Relaxed structures: BiSb3S3Te3

In a sheet of BiSb3S3Te3, one Te atom in 6 (site 1 of 3) was replaced by Cl or Se. All runs used one cell of 20 atoms, in which the atoms and the in-plane lattice relaxed.

Cl substituting for Te (site 1 of 3) in a sheet of BiSb3S3Te3, 1 in 6, relaxed in PBE (VASP):
20
Lattice="-7.2943 -4.1222 0 7.2943 -4.1222 0 0 0 20.1658" pbc="T T F"
S 1.384 -6.183 6.513
S 1.246 -2.061 6.616
S 4.746 -4.159 6.67
S -2.548 -4.085 6.67
Sb -4.859 -4.099 7.806
Sb 2.435 -4.145 7.806
Bi -1.188 -2.061 7.982
Bi -1.142 -6.183 8.116
Cl 3.623 -6.183 9.761
S -0.078 -8.179 9.884
Te -3.636 -6.183 9.946
S -0.078 -4.187 9.884
Sb 1.117 -6.183 11.547
Sb 4.938 -4.173 11.774
Sb -2.356 -4.071 11.774
Sb 1.126 -2.061 11.869
Te -1.153 -6.183 13.405
Te 2.426 -4.166 13.414
Te -4.868 -4.078 13.414
Te -1.136 -2.061 13.744

Se substituting for Te (site 1 of 3) in a sheet of BiSb3S3Te3, 1 in 6, relaxed in PBE (VASP):
20
Lattice="-7.1532 -4.1244 0 7.1532 -4.1244 0 0 0 20.1658" pbc="T T F"
S 1.32 -6.187 6.497
S -2.465 -4.101 6.633
S 4.688 -4.148 6.633
S 1.315 -2.062 6.597
Sb 2.414 -4.162 7.847
Sb -4.739 -4.087 7.847
Bi -1.109 -6.187 8.022
Bi -1.168 -2.062 8.06
S -0.067 -4.159 9.862
S 7.086 -4.09 9.862
Se -3.563 -2.062 9.859
Te 3.544 -2.062 9.907
Sb 1.128 -6.187 11.624
Sb 4.828 -4.171 11.712
Sb -2.325 -4.077 11.712
Sb 1.084 -2.062 11.843
Te 2.364 -4.156 13.444
Te -4.789 -4.092 13.444
Te -1.176 -6.187 13.493
Te -1.218 -2.062 13.694
